Relaxed structures: WMo3S7Se

One point defect at a time was put into WMo3S7Se: S vacancy (site 2 of 7); S-on-W antisite; Mo-on-W antisite. The perfect cell has 48 atoms. Its lattice was held, and the atoms relaxed.

A neutral S vacancy (site 2 of 7) in WMo3S7Se (P3m1), 48-atom cell, relaxed in PBE+D3(BJ):
{"group": "P3m1", "cell": {"a": 6.331, "c": 24.368}, "sites": [["Mo", "1a", 0, 0, 0.6275], ["Mo", "1b", "1/3", "2/3", 0.3707], ["Mo", "1b", "1/3", "2/3", 0.8753], ["Mo", "3d", 0, 0.5, 0.6275], ["Mo", "3d", 0.3334, 0.1667, 0.8753], ["Mo", "3d", 0.3334, 0.1667, 0.3706], ["S", "1a", 0, 0, 0.3071], ["S", "1a", 0, 0, 0.8113], ["S", "1a", 0, 0, 0.9394], ["S", "1b", "1/3", "2/3", 0.0589], ["S", "1b", "1/3", "2/3", 0.5635], ["S", "1b", "1/3", "2/3", 0.6916], ["S", "3d", 0, 0.5, 0.9394], ["S", "3d", 0.0006, 0.5003, 0.3071], ["S", "3d", 0.3316, 0.1658, 0.1882], ["S", "3d", 0.3333, 0.1667, 0.5635], ["S", "3d", 0.3333, 0.1667, 0.6916], ["S", "3d", 0.3394, 0.1697, 0.0603], ["S", "3d", 0.5, 0, 0.8113], ["Se", "1a", 0, 0, 0.4414], ["Se", "3d", 0.5001, 0.0002, 0.4415], ["W", "1a", 0, 0, 0.124], ["W", "3d", 0.0088, 0.5044, 0.124]]}

A neutral S-on-W antisite in WMo3S7Se (P3m1), 48-atom cell, relaxed in PBE+D3(BJ):
48
Lattice="6.331 0 0 -3.1655 5.4828 0 0 0 24.3678" pbc="T T T"
S 1.58 0.972 1.446
S 3.114 3.628 1.446
S 4.72 0.93 1.455
S -0.022 3.668 1.455
W 3.187 0.06 3.014
W 4.707 2.692 3.014
W 1.551 2.76 3.018
S -2.543 5.123 3.022
S 4.731 0.924 4.56
S 1.587 0.972 4.592
S 3.117 3.623 4.592
S -0.023 3.668 4.577
S 3.149 0.012 7.472
S 6.314 0.01 7.477
S 1.569 2.749 7.472
S 4.73 2.75 7.472
Mo 1.567 0.922 9.022
Mo 4.731 0.924 9.021
Mo -0.017 3.665 9.018
Mo 3.15 3.665 9.022
Se 3.149 0.008 10.748
Se 6.314 0.01 10.75
Se 1.565 2.751 10.747
Se 4.733 2.751 10.748
S 1.567 0.923 13.738
S 4.732 0.923 13.738
S -0.016 3.664 13.738
S 3.149 3.664 13.738
Mo 3.149 0.009 15.299
Mo 6.315 0.009 15.299
Mo 1.567 2.751 15.299
Mo 4.732 2.751 15.299
S 1.567 0.923 16.861
S 4.732 0.923 16.861
S -0.016 3.664 16.861
S 3.149 3.664 16.861
S 3.149 0.008 19.794
S 6.314 0.01 19.793
S 1.565 2.751 19.795
S 4.732 2.751 19.794
Mo 1.566 0.923 21.353
Mo 4.73 0.924 21.355
Mo -0.018 3.665 21.357
Mo 3.149 3.665 21.353
S 3.148 0.011 22.918
S 6.313 0.01 22.913
S 1.569 2.749 22.917
S 4.73 2.75 22.918

A neutral Mo-on-W antisite in WMo3S7Se (P3m1), 48-atom cell, relaxed in PBE+D3(BJ):
{"group": "P3m1", "cell": {"a": 6.331, "c": 24.368}, "sites": [["Mo", "1b", "1/3", "2/3", 0.1235], ["Mo", "1b", "1/3", "2/3", 0.6277], ["Mo", "1c", "2/3", "1/3", 0.3709], ["Mo", "1c", "2/3", "1/3", 0.8754], ["Mo", "3d", 0.1667, 0.3333, 0.8754], ["Mo", "3d", 0.1667, 0.3333, 0.3709], ["Mo", "3d", "1/3", "1/6", 0.6277], ["S", "1b", "1/3", "2/3", 0.3074], ["S", "1b", "1/3", "2/3", 0.8114], ["S", "1b", "1/3", "2/3", 0.9394], ["S", "1c", "2/3", "1/3", 0.0592], ["S", "1c", "2/3", "1/3", 0.1878], ["S", "1c", "2/3", "1/3", 0.5637], ["S", "1c", "2/3", "1/3", 0.6918], ["S", "3d", 0.1666, 0.3333, 0.0592], ["S", "3d", 0.1666, 0.3333, 0.1879], ["S", "3d", "1/6", "1/3", 0.5637], ["S", "3d", "1/6", "1/3", 0.6918], ["S", "3d", 0.3333, 0.1666, 0.3074], ["S", "3d", 0.3333, 0.1666, 0.9394], ["S", "3d", 0.3333, 0.1667, 0.8114], ["Se", "1b", "1/3", "2/3", 0.4418], ["Se", "3d", 0.3333, 0.1667, 0.4418], ["W", "3d", 0.3323, 0.1661, 0.1235]]}
